Relaxed structures: Ta2MoO8

Shear strain was applied to Ta2MoO8 between [010] and [001]. The strain is the decrease of the right angle between them, in hundredths of a radian. Only the atoms relaxed in the strained cells.

Ta2MoO8 (Cmm2), +2.25% shear strain between [010] and [001], relaxed in r2SCAN (VASP) (doubtful: the cells may differ in a second way, such as a distortion that only some of them made, so their differences needn't come from the stated change):
{"group": "Cm", "cell": {"a": 20.648, "b": 3.792, "c": 3.896, "beta": 91.29}, "sites": [["Mo", "2a", 0.0001, 0.5, 0.9678], ["O", "2a", 0.0001, 0, 0.0242], ["O", "2a", 0.0912, 0.5, 0.0397], ["O", "2a", 0.1838, 0.5, 0.5512], ["O", "2a", 0.2101, 0, 0.0441], ["O", "2a", 0.2899, 0.5, 0.0411], ["O", "2a", 0.3159, 0, 0.5341], ["O", "2a", 0.409, 0, 0.0355], ["O", "2a", 0.4996, 0, 0.5273], ["Ta", "2a", 0.1833, 0.5, 0.0726], ["Ta", "2a", 0.3171, 0, 0.0155]]}

Ta2MoO8 (Cmm2), +2.25% shear strain between [010] and [001], relaxed in PBEsol (VASP) (doubtful: the cells may differ in a second way, such as a distortion that only some of them made, so their differences needn't come from the stated change):
{"group": "Cm", "cell": {"a": 20.634, "b": 3.789, "c": 3.885, "beta": 91.29}, "sites": [["Mo", "2a", 0, 0.5, 0.9704], ["O", "2a", 0.0001, 0, 0.0228], ["O", "2a", 0.0912, 0.5, 0.0382], ["O", "2a", 0.1836, 0.5, 0.5489], ["O", "2a", 0.2104, 0, 0.0433], ["O", "2a", 0.2896, 0.5, 0.0413], ["O", "2a", 0.3163, 0, 0.5364], ["O", "2a", 0.409, 0, 0.0356], ["O", "2a", 0.4996, 0, 0.5258], ["Ta", "2a", 0.1834, 0.5, 0.0637], ["Ta", "2a", 0.3169, 0, 0.0265]]}

Ta2MoO8 (Cmm2), +2.25% shear strain between [010] and [001], relaxed in SCAN (VASP) (doubtful: the cells may differ in a second way, such as a distortion that only some of them made, so their differences needn't come from the stated change):
{"group": "Cm", "cell": {"a": 20.564, "b": 3.774, "c": 3.905, "beta": 91.29}, "sites": [["Mo", "2a", 0.4998, 0, 0.0333], ["O", "2a", 0.0005, 0.5, 0.4708], ["O", "2a", 0.0911, 0.5, 0.9642], ["O", "2a", 0.1841, 0.5, 0.4668], ["O", "2a", 0.2099, 0, 0.9586], ["O", "2a", 0.2901, 0.5, 0.9567], ["O", "2a", 0.3164, 0, 0.4484], ["O", "2a", 0.4087, 0, 0.9602], ["O", "2a", 0.4999, 0.5, 0.9743], ["Ta", "2a", 0.1828, 0.5, 0.9967], ["Ta", "2a", 0.3167, 0, 0.9169]]}

Ta2MoO8 (Cmm2), +4.5% shear strain between [010] and [001], relaxed in r2SCAN (VASP) (doubtful: the cells may differ in a second way, such as a distortion that only some of them made, so their differences needn't come from the stated change):
{"group": "Cm", "cell": {"a": 20.652, "b": 3.792, "c": 3.897, "beta": 92.58}, "sites": [["Mo", "2a", 0.5, 0, 0.9681], ["O", "2a", 0.0001, 0, 0.0249], ["O", "2a", 0.0913, 0.5, 0.0392], ["O", "2a", 0.1841, 0.5, 0.5519], ["O", "2a", 0.2101, 0, 0.0434], ["O", "2a", 0.2901, 0.5, 0.0414], ["O", "2a", 0.3156, 0, 0.5331], ["O", "2a", 0.4091, 0, 0.0356], ["O", "2a", 0.499, 0, 0.5277], ["Ta", "2a", 0.1836, 0.5, 0.0743], ["Ta", "2a", 0.3171, 0, 0.0135]]}

Ta2MoO8 (Cmm2), +4.5% shear strain between [010] and [001], relaxed in PBEsol (VASP) (doubtful: the cells may differ in a second way, such as a distortion that only some of them made, so their differences needn't come from the stated change):
{"group": "Cm", "cell": {"a": 20.638, "b": 3.789, "c": 3.886, "beta": 92.58}, "sites": [["Mo", "2a", 0.4999, 0, 0.9713], ["O", "2a", 0.0001, 0, 0.0241], ["O", "2a", 0.0913, 0.5, 0.0384], ["O", "2a", 0.1839, 0.5, 0.5501], ["O", "2a", 0.2104, 0, 0.043], ["O", "2a", 0.2898, 0.5, 0.0415], ["O", "2a", 0.316, 0, 0.5347], ["O", "2a", 0.4091, 0, 0.0357], ["O", "2a", 0.499, 0, 0.5268], ["Ta", "2a", 0.1836, 0.5, 0.0658], ["Ta", "2a", 0.317, 0, 0.0216]]}

Ta2MoO8 (Cmm2), +4.5% shear strain between [010] and [001], relaxed in SCAN (VASP) (doubtful: the cells may differ in a second way, such as a distortion that only some of them made, so their differences needn't come from the stated change):
{"group": "Cm", "cell": {"a": 20.568, "b": 3.774, "c": 3.906, "beta": 92.58}, "sites": [["Mo", "2a", 0.5, 0, 0.0324], ["O", "2a", 0.0012, 0.5, 0.4699], ["O", "2a", 0.091, 0.5, 0.9639], ["O", "2a", 0.1846, 0.5, 0.4675], ["O", "2a", 0.2097, 0, 0.9583], ["O", "2a", 0.2901, 0.5, 0.9578], ["O", "2a", 0.3159, 0, 0.4487], ["O", "2a", 0.4085, 0, 0.9608], ["O", "2a", 0.4998, 0.5, 0.9729], ["Ta", "2a", 0.1828, 0.5, 0.9981], ["Ta", "2a", 0.3164, 0, 0.9168]]}

Ta2MoO8 (Cmm2), +6.75% shear strain between [010] and [001], relaxed in r2SCAN (VASP) (doubtful: the cells may differ in a second way, such as a distortion that only some of them made, so their differences needn't come from the stated change):
{"group": "Cm", "cell": {"a": 20.659, "b": 3.792, "c": 3.898, "beta": 93.87}, "sites": [["Mo", "2a", 0.4999, 0, 0.9689], ["O", "2a", 0.0001, 0, 0.0263], ["O", "2a", 0.0914, 0.5, 0.0387], ["O", "2a", 0.1846, 0.5, 0.5522], ["O", "2a", 0.21, 0, 0.0423], ["O", "2a", 0.2904, 0.5, 0.0418], ["O", "2a", 0.3152, 0, 0.5321], ["O", "2a", 0.4091, 0, 0.0356], ["O", "2a", 0.4983, 0, 0.5285], ["Ta", "2a", 0.1838, 0.5, 0.0755], ["Ta", "2a", 0.3171, 0, 0.0111]]}

Ta2MoO8 (Cmm2), +6.75% shear strain between [010] and [001], relaxed in PBEsol (VASP) (doubtful: the cells may differ in a second way, such as a distortion that only some of them made, so their differences needn't come from the stated change):
{"group": "Cm", "cell": {"a": 20.645, "b": 3.789, "c": 3.887, "beta": 93.87}, "sites": [["Mo", "2a", 0.4998, 0, 0.9719], ["O", "2a", 0.0001, 0, 0.0255], ["O", "2a", 0.0914, 0.5, 0.0381], ["O", "2a", 0.1843, 0.5, 0.551], ["O", "2a", 0.2104, 0, 0.0421], ["O", "2a", 0.2901, 0.5, 0.0417], ["O", "2a", 0.3156, 0, 0.5331], ["O", "2a", 0.4091, 0, 0.0353], ["O", "2a", 0.4984, 0, 0.5275], ["Ta", "2a", 0.1839, 0.5, 0.0687], ["Ta", "2a", 0.317, 0, 0.018]]}

Ta2MoO8 (Cmm2), +6.75% shear strain between [010] and [001], relaxed in SCAN (VASP) (doubtful: the cells may differ in a second way, such as a distortion that only some of them made, so their differences needn't come from the stated change):
{"group": "Cm", "cell": {"a": 20.575, "b": 3.774, "c": 3.907, "beta": 93.87}, "sites": [["Mo", "2a", 0.5, 0, 0.0323], ["O", "2a", 0.0019, 0.5, 0.4698], ["O", "2a", 0.091, 0.5, 0.964], ["O", "2a", 0.1852, 0.5, 0.4672], ["O", "2a", 0.2095, 0, 0.9571], ["O", "2a", 0.2902, 0.5, 0.9593], ["O", "2a", 0.3155, 0, 0.4489], ["O", "2a", 0.4084, 0, 0.9623], ["O", "2a", 0.4998, 0.5, 0.9724], ["Ta", "2a", 0.1827, 0.5, 0.9978], ["Ta", "2a", 0.316, 0, 0.9159]]}
